LiCdCl3 (C2/m)

LiCdCl3 was modelled from LiCdI3 (C2/m) by replacing I by Cl.

Structure relaxed by r2SCAN+D3(BJ) in the program VASP. Also run on that structure: the hybrid HSE06+D3(BJ) (VASP). Relaxed separately: rev-vdW-DF2 (VASP).

Computing times, on virtual CPUs of a shared Intel Xeon server
Method | k-points | One run
r2SCAN+D3(BJ) (VASP) | 7×7×3 | not given
r2SCAN+D3(BJ) (GPAW) | 7×7×3 | 5.1 min on 8 CPUs
rev-vdW-DF2 (VASP) | 7×7×3 | not given
r2SCAN+rVV10 (VASP) | 7×7×3 | not given
ωB97X (VASP) | 4×4×2 | not given
HSE06+D3(BJ) (VASP) | 4×4×2 | not given
One run is the wall time to compute the 10-atom cell from scratch, at fixed geometry with those k-points, plus any analysis of its bands, orbitals and charges, which differs between methods.

data_LiCdCl3
_symmetry_space_group_name_H-M 'C2/m'
_symmetry_Int_Tables_number 12
_cell_length_a 12.579
_cell_length_b 3.764
_cell_length_c 10.306
_cell_angle_alpha 90
_cell_angle_beta 92.25
_cell_angle_gamma 90
loop_
_atom_site_label
_atom_site_fract_x
_atom_site_fract_y
_atom_site_fract_z
Li1 0.1594 0 0.4044
Cd1 0.4277 0 0.1967
Cl1 0.8643 0 0.0602
Cl2 0.3501 0 0.4181
Cl3 0.6192 0 0.2579

Li has 5 Cl at 2.40 to 2.63 Å; Cd has 4 Cl at 2.46 to 2.52 Å.

Property | r2SCAN+D3(BJ) | HSE06+D3(BJ) | rev-vdW-DF2
Band gap (eV) | 3.99 | 4.86 | 3.24
Formation energy (eV/atom) | −1.589 | n/a | −1.457
Volume per atom (Å³) | 24.38 | n/a | 24.83
Harmonic-mean electron mass (m_e) | 0.502 | n/a | 0.477

In r2SCAN+D3(BJ) the valence edge is mainly Cl p; the conduction edge is mainly Cd s, Cl p and Cl s. ωB97X typically makes a semiconductor's gap 4.2 eV too wide. The hybrid ωB97X in the program VASP disagrees on the band gap, giving 9.64 eV.

At 0 K, the machine-learned potential PET-MAD-S 1.6+D3(BJ) finds almost no stiffness against one strain.